Relaxed structures: Ca3PtPd8

In Ca3PtPd8, every Ca atom was replaced by Li, Mg, Ba or La. Each began in the structure of Ca3PtPd8, and the atoms and the lattice relaxed within its symmetry.

Ca3PtPd8 (R-3m), relaxed in PBEsol (our DFT code):
{"group": "R-3m", "cell": {"a": 5.306, "c": 26.347}, "sites": [["Ca", "3a", 0, 0, 0], ["Ca", "6c", 0, 0, 0.1406], ["Pd", "6c", 0, 0, 0.3327], ["Pd", "18h", 0.0022, 0.5011, 0.9155], ["Pt", "3b", 0, 0, 0.5]]}

Ca3PtPd8 (R-3m), relaxed in r2SCAN+SOC (our DFT code):
{"group": "R-3m", "cell": {"a": 5.346, "c": 26.548}, "sites": [["Ca", "3a", 0, 0, 0], ["Ca", "6c", 0, 0, 0.1405], ["Pd", "6c", 0, 0, 0.3326], ["Pd", "18h", 0.0022, 0.5011, 0.9153], ["Pt", "3b", 0, 0, 0.5]]}

Ca3PtPd8 (R-3m), relaxed in TM (VASP):
{"group": "R-3m", "cell": {"a": 5.33, "c": 26.437}, "sites": [["Ca", "3a", 0, 0, 0], ["Ca", "6c", 0, 0, 0.1407], ["Pd", "6c", 0, 0, 0.3327], ["Pd", "18h", 0.002, 0.501, 0.9155], ["Pt", "3b", 0, 0, 0.5]]}

Ca3PtPd8 (R-3m), relaxed in HSE06 (our DFT code):
{"group": "R-3m", "cell": {"a": 5.367, "c": 26.603}, "sites": [["Ca", "3a", 0, 0, 0], ["Ca", "6c", 0, 0, 0.1402], ["Pd", "6c", 0, 0, 0.3326], ["Pd", "18h", 0.0021, 0.501, 0.9148], ["Pt", "3b", 0, 0, 0.5]]}

Li3PtPd8 (R-3m), relaxed in PBEsol (our DFT code):
{"group": "R-3m", "cell": {"a": 5.152, "c": 25.802}, "sites": [["Li", "3a", 0, 0, 0], ["Li", "6c", 0, 0, 0.1426], ["Pd", "6c", 0, 0, 0.3329], ["Pd", "18h", 0.0033, 0.5017, 0.9141], ["Pt", "3b", 0, 0, 0.5]]}

Li3PtPd8 (R-3m), relaxed in HSE06 (our DFT code):
{"group": "R-3m", "cell": {"a": 5.187, "c": 26.055}, "sites": [["Li", "3a", 0, 0, 0], ["Li", "6c", 0, 0, 0.143], ["Pd", "6c", 0, 0, 0.3325], ["Pd", "18h", 0.0032, 0.5016, 0.9132], ["Pt", "3b", 0, 0, 0.5]]}

Mg3PtPd8 (R-3m), unstable to distortion according to a learned potential, relaxed in PBEsol (our DFT code):
{"group": "R-3m", "cell": {"a": 5.143, "c": 26.212}, "sites": [["Mg", "3a", 0, 0, 0], ["Mg", "6c", 0, 0, 0.1419], ["Pd", "6c", 0, 0, 0.3332], ["Pd", "18h", 0.0036, 0.5018, 0.914], ["Pt", "3b", 0, 0, 0.5]]}

Mg3PtPd8 (R-3m), unstable to distortion according to a learned potential, relaxed in HSE06 (our DFT code):
{"group": "R-3m", "cell": {"a": 5.166, "c": 26.488}, "sites": [["Mg", "3a", 0, 0, 0], ["Mg", "6c", 0, 0, 0.1417], ["Pd", "6c", 0, 0, 0.3332], ["Pd", "18h", 0.0035, 0.5018, 0.9133], ["Pt", "3b", 0, 0, 0.5]]}

Ba3PtPd8 (R-3m), relaxed in PBEsol (our DFT code):
{"group": "R-3m", "cell": {"a": 5.525, "c": 26.721}, "sites": [["Ba", "3a", 0, 0, 0], ["Ba", "6c", 0, 0, 0.1399], ["Pd", "6c", 0, 0, 0.332], ["Pd", "18h", 0.0002, 0.5001, 0.9174], ["Pt", "3b", 0, 0, 0.5]]}

Ba3PtPd8 (R-3m), relaxed in HSE06 (our DFT code):
{"group": "R-3m", "cell": {"a": 5.607, "c": 27.014}, "sites": [["Ba", "3a", 0, 0, 0], ["Ba", "6c", 0, 0, 0.1394], ["Pd", "6c", 0, 0, 0.3318], ["Pd", "18h", 0.0002, 0.5001, 0.9166], ["Pt", "3b", 0, 0, 0.5]]}

La3PtPd8 (R-3m), relaxed in PBEsol (our DFT code):
{"group": "R-3m", "cell": {"a": 5.369, "c": 26.877}, "sites": [["La", "3a", 0, 0, 0], ["La", "6c", 0, 0, 0.1385], ["Pd", "6c", 0, 0, 0.3329], ["Pd", "18h", 0.002, 0.501, 0.9161], ["Pt", "3b", 0, 0, 0.5]]}

La3PtPd8 (R-3m), relaxed in r2SCAN+SOC (our DFT code):
{"group": "R-3m", "cell": {"a": 5.416, "c": 27.213}, "sites": [["La", "3a", 0, 0, 0], ["La", "6c", 0, 0, 0.138], ["Pd", "6c", 0, 0, 0.3327], ["Pd", "18h", 0.0018, 0.5009, 0.9161], ["Pt", "3b", 0, 0, 0.5]]}

La3PtPd8 (R-3m), relaxed in TM (VASP):
{"group": "R-3m", "cell": {"a": 5.396, "c": 26.933}, "sites": [["La", "3a", 0, 0, 0], ["La", "6c", 0, 0, 0.1389], ["Pd", "6c", 0, 0, 0.3329], ["Pd", "18h", 0.0018, 0.5009, 0.9161], ["Pt", "3b", 0, 0, 0.5]]}

La3PtPd8 (R-3m), relaxed in HSE06 (our DFT code):
{"group": "R-3m", "cell": {"a": 5.415, "c": 27.309}, "sites": [["La", "3a", 0, 0, 0], ["La", "6c", 0, 0, 0.1374], ["Pd", "6c", 0, 0, 0.3328], ["Pd", "18h", 0.002, 0.501, 0.9157], ["Pt", "3b", 0, 0, 0.5]]}

Ba3PtPd8 (R-3m), held on the lattice of Ca3PtPd8, relaxed in r2SCAN (our DFT code):
{"group": "R-3m", "cell": {"a": 5.344, "c": 26.579}, "sites": [["Ba", "3a", 0, 0, 0], ["Ba", "6c", 0, 0, 0.1402], ["Pd", "6c", 0, 0, 0.3322], ["Pd", "18h", 0.0011, 0.5005, 0.9173], ["Pt", "3b", 0, 0, 0.5]]}

Ba3PtPd8 (R-3m), held on the lattice of Ca3PtPd8, relaxed in PBEsol (our DFT code):
{"group": "R-3m", "cell": {"a": 5.306, "c": 26.347}, "sites": [["Ba", "3a", 0, 0, 0], ["Ba", "6c", 0, 0, 0.1406], ["Pd", "6c", 0, 0, 0.3323], ["Pd", "18h", 0.0012, 0.5006, 0.9172], ["Pt", "3b", 0, 0, 0.5]]}

Ba3PtPd8 (R-3m), held on the lattice of Ca3PtPd8, relaxed in HSE06 (our DFT code):
{"group": "R-3m", "cell": {"a": 5.367, "c": 26.603}, "sites": [["Ba", "3a", 0, 0, 0], ["Ba", "6c", 0, 0, 0.1399], ["Pd", "6c", 0, 0, 0.3322], ["Pd", "18h", 0.0012, 0.5006, 0.9167], ["Pt", "3b", 0, 0, 0.5]]}
